Relaxed structures: Ba3PtAs4

One point defect at a time was put into Ba3PtAs4: Ba vacancy (8-fold site); He interstitial. The perfect cell has 40 atoms. Its lattice was held, and the atoms relaxed.

Ba3PtAs4 (Immm), relaxed in r2SCAN (our DFT code):
{"group": "Immm", "cell": {"a": 5.133, "b": 5.853, "c": 16.201}, "sites": [["As", "8l", 0, 0.2829, 0.3838], ["Ba", "2a", 0, 0, 0], ["Ba", "4j", 0, 0.5, 0.1909], ["Pt", "2c", 0, 0, 0.5]]}

Ba3PtAs4 (started in Immm), relaxed in PBEsol (our DFT code) (doubtful: it relaxed to a cell whose proportions differ from the given one's by over 8%):
{"group": "C2/m", "cell": {"a": 7.692, "b": 15.958, "c": 5.062, "beta": 131.16}, "sites": [["As", "8j", 0.2183, 0.1169, 0.7189], ["Ba", "2a", 0, 0, 0], ["Ba", "4h", 0, 0.3095, 0.5], ["Pt", "2b", 0, 0.5, 0]]}

Ba3PtAs4 (started in Immm), relaxed in r2SCAN+D3(BJ) (our DFT code):
{"group": "C2/m", "cell": {"a": 7.739, "b": 16.104, "c": 5.093, "beta": 131.16}, "sites": [["As", "8j", 0.2167, 0.1165, 0.717], ["Ba", "2a", 0, 0, 0], ["Ba", "4h", 0, 0.3091, 0.5], ["Pt", "2b", 0, 0.5, 0]]}

Ba3PtAs4 (started in Immm), relaxed in optB88-vdW (CP2K):
{"group": "C2/m", "cell": {"a": 7.9, "b": 16.3, "c": 5.136, "beta": 130.56}, "sites": [["As", "8j", 0.2177, 0.1172, 0.718], ["Ba", "2a", 0, 0, 0], ["Ba", "4h", 0, 0.3104, 0.5], ["Pt", "2b", 0, 0.5, 0]]}

A neutral Ba vacancy (8-fold site) in Ba3PtAs4 (Immm), 40-atom cell, relaxed in r2SCAN (our DFT code):
{"group": "C2/m", "cell": {"a": 16.474, "b": 16.201, "c": 11.817, "beta": 129.5}, "sites": [["As", "8j", 0.0196, 0.1111, 0.7649], ["As", "8j", 0.088, 0.384, 0.6274], ["As", "8j", 0.1117, 0.3817, 0.1689], ["As", "8j", 0.1888, 0.1121, 0.019], ["As", "8j", 0.2187, 0.1198, 0.5715], ["Ba", "4h", 0, 0.1921, 0.5], ["Ba", "4i", 0.0982, 0.5, 0.3967], ["Ba", "4i", 0.2041, 0, 0.7942], ["Ba", "8j", 0.0996, 0.3075, 0.897], ["Ba", "8j", 0.1868, 0.1776, 0.2806], ["Pt", "2b", 0, 0.5, 0], ["Pt", "4i", 0.1033, 0, 0.4055], ["Pt", "4i", 0.1987, 0.5, 0.8026]]}

A neutral Ba vacancy (8-fold site) in Ba3PtAs4 (Immm), 40-atom cell, relaxed in PBEsol (our DFT code) (doubtful: it relaxed to a cell whose proportions differ from the given one's by over 8%):
{"group": "C2/m", "cell": {"a": 16.254, "b": 15.958, "c": 11.664, "beta": 129.35}, "sites": [["As", "8j", 0.0186, 0.1117, 0.7631], ["As", "8j", 0.089, 0.3834, 0.628], ["As", "8j", 0.111, 0.3806, 0.1669], ["As", "8j", 0.1898, 0.1129, 0.0184], ["As", "8j", 0.2183, 0.1213, 0.5701], ["Ba", "4h", 0, 0.1927, 0.5], ["Ba", "4i", 0.0986, 0.5, 0.3966], ["Ba", "4i", 0.2043, 0, 0.7929], ["Ba", "8j", 0.099, 0.3073, 0.8956], ["Ba", "8j", 0.187, 0.1787, 0.2799], ["Pt", "2b", 0, 0.5, 0], ["Pt", "4i", 0.1043, 0, 0.4066], ["Pt", "4i", 0.1986, 0.5, 0.8032]]}

A neutral Ba vacancy (8-fold site) in Ba3PtAs4 (Immm), 40-atom cell, relaxed in r2SCAN+D3(BJ) (our DFT code):
{"group": "C2/m", "cell": {"a": 16.353, "b": 16.104, "c": 11.735, "beta": 129.36}, "sites": [["As", "8j", 0.0193, 0.1113, 0.7652], ["As", "8j", 0.0881, 0.3835, 0.6272], ["As", "8j", 0.1117, 0.3812, 0.1685], ["As", "8j", 0.1885, 0.1123, 0.0191], ["As", "8j", 0.2188, 0.1205, 0.5717], ["Ba", "4h", 0, 0.192, 0.5], ["Ba", "4i", 0.0982, 0.5, 0.3967], ["Ba", "4i", 0.2041, 0, 0.7942], ["Ba", "8j", 0.0996, 0.3071, 0.8966], ["Ba", "8j", 0.1869, 0.1786, 0.2806], ["Pt", "2b", 0, 0.5, 0], ["Pt", "4i", 0.1037, 0, 0.4059], ["Pt", "4i", 0.1986, 0.5, 0.8023]]}

A neutral Ba vacancy (8-fold site) in Ba3PtAs4 (Immm), 40-atom cell, relaxed in optB88-vdW (CP2K):
{"group": "C2/m", "cell": {"a": 16.537, "b": 16.3, "c": 11.898, "beta": 128.42}, "sites": [["As", "8j", 0.0196, 0.1114, 0.7643], ["As", "8j", 0.0883, 0.3832, 0.6279], ["As", "8j", 0.111, 0.38, 0.1681], ["As", "8j", 0.1887, 0.1125, 0.0178], ["As", "8j", 0.2186, 0.1218, 0.5711], ["Ba", "4h", 0, 0.1913, 0.5], ["Ba", "4i", 0.0983, 0.5, 0.3965], ["Ba", "4i", 0.2053, 0, 0.7931], ["Ba", "8j", 0.0999, 0.3087, 0.8971], ["Ba", "8j", 0.1868, 0.1759, 0.28], ["Pt", "2b", 0, 0.5, 0], ["Pt", "4i", 0.1042, 0, 0.4067], ["Pt", "4i", 0.1987, 0.5, 0.8034]]}

A neutral He interstitial in Ba3PtAs4 (Immm), 40-atom cell, relaxed in r2SCAN (our DFT code):
41
Lattice="-7.6994 -2.9264 -8.1004 -7.6994 -2.9264 8.1004 -10.2659 5.8528 0" pbc="T T T"
As -10.266 -1.66 -6.214
As -15.404 1.655 -6.22
Ba -12.829 0.004 -5.006
Ba -15.39 -2.926 -3.086
Ba -10.265 -2.928 -3.095
Ba -15.399 2.926 -3.094
Ba -10.267 2.928 -3.095
As -12.827 -4.582 -1.886
As -17.967 -1.266 -1.872
As -12.827 -1.27 -1.882
As -7.701 -1.272 -1.882
As -17.967 1.267 -1.885
As -12.831 1.272 -1.882
As -7.705 1.27 -1.882
As -12.831 4.585 -1.885
Pt -17.965 -2.926 0.01
Pt -12.839 -2.928 -0.003
Ba -20.535 0 -0.001
Ba -15.408 0.003 -0.004
Ba -10.266 0 -0.01
Ba -5.124 -0.003 -0.004
Pt -17.961 2.922 -0.005
Pt -12.837 2.931 -0.005
Pt -7.693 2.928 -0.003
As -12.827 -4.582 1.881
As -17.965 -1.266 1.887
As -12.859 -1.271 1.875
As -7.68 -1.27 1.873
As -17.978 1.272 1.881
As -12.852 1.27 1.873
As -7.673 1.271 1.875
As -12.819 4.581 1.881
Ba -15.402 -2.93 3.094
Ba -10.268 -2.925 3.092
Ba -15.399 2.926 3.092
Ba -10.264 2.925 3.092
He -10.266 0 3.339
Ba -12.842 0 5.015
As -10.264 -1.66 6.228
As -15.404 1.655 6.214
Ba -7.696 -2.926 8.099

A neutral He interstitial in Ba3PtAs4 (Immm), 40-atom cell, relaxed in PBEsol (our DFT code) (doubtful: it relaxed to a cell whose proportions differ from the given one's by over 8%):
41
Lattice="-7.5934 -2.8957 -7.9792 -7.5934 -2.8957 7.9792 -10.1245 5.7915 0" pbc="T T T"
As -10.13 -1.636 -6.107
As -15.188 1.633 -6.114
Ba -12.652 0.006 -4.941
Ba -15.176 -2.895 -3.029
Ba -10.125 -2.895 -3.041
Ba -15.187 2.896 -3.039
Ba -10.124 2.895 -3.041
As -12.652 -4.526 -1.869
As -17.719 -1.26 -1.854
As -12.646 -1.263 -1.863
As -7.592 -1.264 -1.867
As -17.723 1.261 -1.872
As -12.657 1.264 -1.867
As -7.603 1.263 -1.863
As -12.651 4.53 -1.872
Pt -17.718 -2.896 0.014
Pt -12.659 -2.897 0
Ba -20.251 0 0
Ba -15.195 0.003 -0.006
Ba -10.125 0 -0.012
Ba -5.054 -0.003 -0.006
Pt -17.715 2.892 -0.008
Pt -12.659 2.9 -0.008
Pt -7.59 2.897 0
Ba -10.122 5.791 0
As -12.655 -4.528 1.865
As -17.713 -1.259 1.872
As -12.684 -1.263 1.863
As -7.573 -1.265 1.856
As -17.732 1.266 1.862
As -12.676 1.265 1.856
As -7.565 1.263 1.863
As -12.641 4.526 1.862
Ba -15.191 -2.902 3.039
Ba -10.129 -2.897 3.036
Ba -15.187 2.896 3.039
Ba -10.12 2.897 3.036
He -10.125 0 3.283
Ba -12.666 -0.001 4.95
As -10.124 -1.635 6.125
As -15.19 1.63 6.111

A neutral He interstitial in Ba3PtAs4 (Immm), 40-atom cell, relaxed in r2SCAN+D3(BJ) (our DFT code):
41
Lattice="-7.6397 -2.9134 -8.0518 -7.6397 -2.9134 8.0518 -10.1862 5.8267 0" pbc="T T T"
As -10.188 -1.654 -6.171
As -15.284 1.649 -6.176
Ba -12.729 0.005 -4.974
Ba -15.271 -2.913 -3.07
Ba -10.186 -2.914 -3.079
Ba -15.279 2.913 -3.078
Ba -10.187 2.914 -3.079
As -12.728 -4.562 -1.881
As -17.827 -1.259 -1.867
As -12.727 -1.263 -1.876
As -7.64 -1.265 -1.876
As -17.829 1.26 -1.881
As -12.732 1.265 -1.876
As -7.645 1.263 -1.876
As -12.73 4.566 -1.881
Pt -17.826 -2.913 0.01
Pt -12.739 -2.915 -0.003
Ba -20.376 0 -0.001
Ba -15.288 0.003 -0.005
Ba -10.186 0 -0.009
Ba -5.084 -0.003 -0.005
Pt -17.822 2.909 -0.005
Pt -12.737 2.918 -0.005
Pt -7.634 2.915 -0.003
As -12.728 -4.562 1.876
As -17.824 -1.259 1.881
As -12.76 -1.264 1.87
As -7.619 -1.264 1.867
As -17.84 1.265 1.876
As -12.754 1.264 1.867
As -7.612 1.264 1.87
As -12.719 4.562 1.876
Ba -15.283 -2.918 3.078
Ba -10.189 -2.911 3.076
Ba -15.279 2.913 3.076
Ba -10.184 2.911 3.076
He -10.186 0 3.323
Ba -12.741 0 4.982
As -10.185 -1.654 6.185
As -15.284 1.649 6.171
Ba -17.823 2.914 8.051
